Relaxed structures: TiCu

Hydrostatic pressure was applied to TiCu. The atoms and the lattice relaxed at each pressure.

TiCu (P4/nmm), relaxed in PBE (VASP):
{"group": "P4/nmm", "origin": 2, "cell": {"a": 3.123, "c": 5.926}, "sites": [["Cu", "2c", 0.25, 0.25, 0.8893], ["Ti", "2c", 0.25, 0.25, 0.356]]}

TiCu (P4/nmm), relaxed in SCAN (VASP):
{"group": "P4/nmm", "origin": 2, "cell": {"a": 3.09, "c": 5.824}, "sites": [["Cu", "2c", 0.25, 0.25, 0.8904], ["Ti", "2c", 0.25, 0.25, 0.3536]]}

TiCu (P4/nmm), at 2 GPa, relaxed in PBE (VASP):
{"group": "P4/nmm", "origin": 2, "cell": {"a": 3.107, "c": 5.899}, "sites": [["Cu", "2c", 0.25, 0.25, 0.8894], ["Ti", "2c", 0.25, 0.25, 0.356]]}

TiCu (P4/nmm), at 4 GPa, relaxed in PBE (VASP):
{"group": "P4/nmm", "origin": 2, "cell": {"a": 3.092, "c": 5.874}, "sites": [["Cu", "2c", 0.25, 0.25, 0.8894], ["Ti", "2c", 0.25, 0.25, 0.356]]}

TiCu (P4/nmm), at 6 GPa, relaxed in PBE (VASP):
{"group": "P4/nmm", "origin": 2, "cell": {"a": 3.078, "c": 5.851}, "sites": [["Cu", "2c", 0.25, 0.25, 0.8894], ["Ti", "2c", 0.25, 0.25, 0.3561]]}

TiCu (P4/nmm), at 8 GPa, relaxed in PBE (VASP):
{"group": "P4/nmm", "origin": 2, "cell": {"a": 3.064, "c": 5.829}, "sites": [["Cu", "2c", 0.25, 0.25, 0.8895], ["Ti", "2c", 0.25, 0.25, 0.3561]]}

TiCu (P4/nmm), at 8 GPa, relaxed in SCAN (VASP):
{"group": "P4/nmm", "origin": 2, "cell": {"a": 3.034, "c": 5.763}, "sites": [["Cu", "2c", 0.25, 0.25, 0.8908], ["Ti", "2c", 0.25, 0.25, 0.3535]]}
